Relaxed structures: Ge3Si3N8

Biaxial strain was applied to Ge3Si3N8 in the (0001) plane. Positive strain is tensile. The atoms and the rest of the lattice relaxed, so that the only stress is the imposed one.

Ge3Si3N8 (P-6), -2% biaxial strain in the (0001) plane, relaxed in PBE:
{"group": "P-6", "cell": {"a": 7.733, "c": 3.044}, "sites": [["Ge", "3j", 0.3971, 0.2312, 0], ["N", "1d", "1/3", "2/3", 0.5], ["N", "1e", "2/3", "1/3", 0], ["N", "3j", 0.0395, 0.3483, 0], ["N", "3k", 0.3086, 0.293, 0.5], ["Si", "3k", 0.1712, 0.4128, 0.5]]}

Ge3Si3N8 (P-6), -1% biaxial strain in the (0001) plane, relaxed in PBE:
{"group": "P-6", "cell": {"a": 7.812, "c": 3.03}, "sites": [["Ge", "3j", 0.3979, 0.2299, 0], ["N", "1d", "1/3", "2/3", 0.5], ["N", "1e", "2/3", "1/3", 0], ["N", "3j", 0.0402, 0.3469, 0], ["N", "3k", 0.3115, 0.2954, 0.5], ["Si", "3k", 0.1735, 0.4132, 0.5]]}

Ge3Si3N8 (P-6), +2% biaxial strain in the (0001) plane, relaxed in PBE:
{"group": "P-6", "cell": {"a": 8.049, "c": 2.995}, "sites": [["Ge", "3j", 0.4, 0.2271, 0], ["N", "1d", "1/3", "2/3", 0.5], ["N", "1e", "2/3", "1/3", 0], ["N", "3j", 0.042, 0.3446, 0], ["N", "3k", 0.3171, 0.2996, 0.5], ["Si", "3k", 0.1786, 0.4141, 0.5]]}

Ge3Si3N8 (P-6), +2% biaxial strain in the (0001) plane, other dimensions held, relaxed in PBE:
{"group": "P-6", "cell": {"a": 8.049, "c": 3.017}, "sites": [["Ge", "3j", 0.0663, 0.56, 0], ["N", "1b", 0, 0, 0.5], ["N", "1c", "1/3", "2/3", 0], ["N", "3j", 0.3221, 0.0316, 0], ["N", "3k", 0.3676, 0.3516, 0.5], ["Si", "3k", 0.2529, 0.0983, 0.5]]}
